Relaxed structures: CoSi2

In CoSi2, one Si atom in 16 was replaced by Ti, W or Re. All runs used one cell of 24 atoms, in which the atoms and the lattice relaxed.

CoSi2 (Fm-3m), relaxed in r2SCAN+SOC:
{"group": "Fm-3m", "cell": {"a": 5.315}, "sites": [["Co", "4a", 0, 0, 0], ["Si", "8c", 0.25, 0.25, 0.25]]}

Ti substituting for Si in CoSi2 (Fm-3m), 1 in 16, relaxed in r2SCAN:
{"group": "F-43m", "cell": {"a": 10.697}, "sites": [["Co", "16e", 0.1249, 0.1249, 0.6249], ["Co", "16e", 0.1266, 0.1266, 0.1266], ["Si", "4b", 0, 0, 0.5], ["Si", "4c", 0.25, 0.25, 0.25], ["Si", "4d", 0.25, 0.25, 0.75], ["Si", "24f", 0, 0, 0.2522], ["Si", "24g", 0.0004, 0.25, 0.75], ["Ti", "4a", 0, 0, 0]]}

Ti substituting for Si in CoSi2 (Fm-3m), 1 in 16, relaxed in PBEsol:
{"group": "F-43m", "cell": {"a": 10.686}, "sites": [["Co", "16e", 0.1249, 0.1249, 0.6249], ["Co", "16e", 0.1266, 0.1266, 0.1266], ["Si", "4b", 0, 0, 0.5], ["Si", "4c", 0.25, 0.25, 0.25], ["Si", "4d", 0.25, 0.25, 0.75], ["Si", "24f", 0, 0, 0.2519], ["Si", "24g", 0.0004, 0.25, 0.75], ["Ti", "4a", 0, 0, 0]]}

Ti substituting for Si in CoSi2 (Fm-3m), 1 in 16, relaxed in r2SCAN+SOC:
{"group": "F-43m", "cell": {"a": 10.697}, "sites": [["Co", "16e", 0.1249, 0.1249, 0.6249], ["Co", "16e", 0.1266, 0.1266, 0.1266], ["Si", "4b", 0, 0, 0.5], ["Si", "4c", 0.25, 0.25, 0.25], ["Si", "4d", 0.25, 0.25, 0.75], ["Si", "24f", 0, 0, 0.2523], ["Si", "24g", 0.0004, 0.25, 0.75], ["Ti", "4a", 0, 0, 0]]}

Ti substituting for Si in CoSi2 (Fm-3m), 1 in 16, relaxed in HSE06:
{"group": "F-43m", "cell": {"a": 10.658}, "sites": [["Co", "16e", 0.1248, 0.1248, 0.6248], ["Co", "16e", 0.1264, 0.1264, 0.1264], ["Si", "4b", 0, 0, 0.5], ["Si", "4c", 0.25, 0.25, 0.25], ["Si", "4d", 0.25, 0.25, 0.75], ["Si", "24f", 0, 0, 0.2524], ["Si", "24g", 0.0002, 0.25, 0.75], ["Ti", "4a", 0, 0, 0]]}

W substituting for Si in CoSi2 (Fm-3m), 1 in 16, relaxed in r2SCAN:
{"group": "F-43m", "cell": {"a": 10.705}, "sites": [["Co", "16e", 0.1248, 0.1248, 0.6248], ["Co", "16e", 0.1249, 0.1249, 0.1249], ["Si", "4b", 0, 0, 0.5], ["Si", "4c", 0.25, 0.25, 0.25], ["Si", "4d", 0.25, 0.25, 0.75], ["Si", "24f", 0, 0, 0.2523], ["Si", "24g", 0.0016, 0.25, 0.25], ["W", "4a", 0, 0, 0]]}

W substituting for Si in CoSi2 (Fm-3m), 1 in 16, relaxed in PBEsol:
{"group": "F-43m", "cell": {"a": 10.696}, "sites": [["Co", "16e", 0.1248, 0.1248, 0.6248], ["Co", "16e", 0.125, 0.125, 0.125], ["Si", "4b", 0, 0, 0.5], ["Si", "4c", 0.25, 0.25, 0.25], ["Si", "4d", 0.25, 0.25, 0.75], ["Si", "24f", 0, 0, 0.252], ["Si", "24g", 0.0014, 0.25, 0.25], ["W", "4a", 0, 0, 0]]}

W substituting for Si in CoSi2 (Fm-3m), 1 in 16, relaxed in r2SCAN+SOC:
{"group": "F-43m", "cell": {"a": 10.705}, "sites": [["Co", "16e", 0.1248, 0.1248, 0.6248], ["Co", "16e", 0.1249, 0.1249, 0.1249], ["Si", "4b", 0, 0, 0.5], ["Si", "4c", 0.25, 0.25, 0.25], ["Si", "4d", 0.25, 0.25, 0.75], ["Si", "24f", 0, 0, 0.2523], ["Si", "24g", 0.0016, 0.25, 0.25], ["W", "4a", 0, 0, 0]]}

W substituting for Si in CoSi2 (Fm-3m), 1 in 16, relaxed in HSE06:
{"group": "F-43m", "cell": {"a": 10.668}, "sites": [["Co", "16e", 0.1246, 0.1246, 0.6246], ["Co", "16e", 0.1247, 0.1247, 0.1247], ["Si", "4b", 0, 0, 0.5], ["Si", "4c", 0.25, 0.25, 0.25], ["Si", "4d", 0.25, 0.25, 0.75], ["Si", "24f", 0, 0, 0.2523], ["Si", "24g", 0.0021, 0.25, 0.25], ["W", "4a", 0, 0, 0]]}

Re substituting for Si in CoSi2 (Fm-3m), 1 in 16, relaxed in r2SCAN:
{"group": "F-43m", "cell": {"a": 10.683}, "sites": [["Co", "16e", 0.1241, 0.1241, 0.1241], ["Co", "16e", 0.1248, 0.1248, 0.6248], ["Re", "4a", 0, 0, 0], ["Si", "4b", 0, 0, 0.5], ["Si", "4c", 0.25, 0.25, 0.25], ["Si", "4d", 0.25, 0.25, 0.75], ["Si", "24f", 0, 0, 0.2518], ["Si", "24g", 0.002, 0.25, 0.25]]}

Re substituting for Si in CoSi2 (Fm-3m), 1 in 16, relaxed in PBEsol:
{"group": "F-43m", "cell": {"a": 10.675}, "sites": [["Co", "16e", 0.1243, 0.1243, 0.1243], ["Co", "16e", 0.1248, 0.1248, 0.6248], ["Re", "4a", 0, 0, 0], ["Si", "4b", 0, 0, 0.5], ["Si", "4c", 0.25, 0.25, 0.25], ["Si", "4d", 0.25, 0.25, 0.75], ["Si", "24f", 0, 0, 0.2513], ["Si", "24g", 0.0019, 0.25, 0.25]]}

Re substituting for Si in CoSi2 (Fm-3m), 1 in 16, relaxed in r2SCAN+SOC:
{"group": "F-43m", "cell": {"a": 10.683}, "sites": [["Co", "16e", 0.1241, 0.1241, 0.1241], ["Co", "16e", 0.1248, 0.1248, 0.6248], ["Re", "4a", 0, 0, 0], ["Si", "4b", 0, 0, 0.5], ["Si", "4c", 0.25, 0.25, 0.25], ["Si", "4d", 0.25, 0.25, 0.75], ["Si", "24f", 0, 0, 0.2518], ["Si", "24g", 0.002, 0.25, 0.25]]}

Re substituting for Si in CoSi2 (Fm-3m), 1 in 16, relaxed in HSE06:
{"group": "F-43m", "cell": {"a": 10.644}, "sites": [["Co", "16e", 0.1241, 0.1241, 0.1241], ["Co", "16e", 0.1247, 0.1247, 0.6247], ["Re", "4a", 0, 0, 0], ["Si", "4b", 0, 0, 0.5], ["Si", "4c", 0.25, 0.25, 0.25], ["Si", "4d", 0.25, 0.25, 0.75], ["Si", "24f", 0, 0, 0.2516], ["Si", "24g", 0.0026, 0.25, 0.25]]}
